Relaxed structures: B3PAs2

In B3PAs2, every P atom was replaced by N or Sb. Each began in the structure of B3PAs2, and the atoms and the lattice relaxed within its symmetry.

B3NAs2 (Imm2), unstable to distortion according to a learned potential, relaxed in r2SCAN (VASP):
{"group": "Imm2", "cell": {"a": 3.144, "b": 9.381, "c": 4.412}, "sites": [["As", "4d", 0, 0.3366, 0.9993], ["B", "2b", 0, 0.5, 0.3118], ["B", "4d", 0, 0.1383, 0.2134], ["N", "2a", 0, 0, 0.0127]]}

B3NAs2 (Imm2), unstable to distortion according to a learned potential, relaxed in PBEsol (VASP):
{"group": "Imm2", "cell": {"a": 3.124, "b": 9.361, "c": 4.403}, "sites": [["As", "4d", 0, 0.3368, 0], ["B", "2b", 0, 0.5, 0.3157], ["B", "4d", 0, 0.1378, 0.2116], ["N", "2a", 0, 0, 0.0113]]}
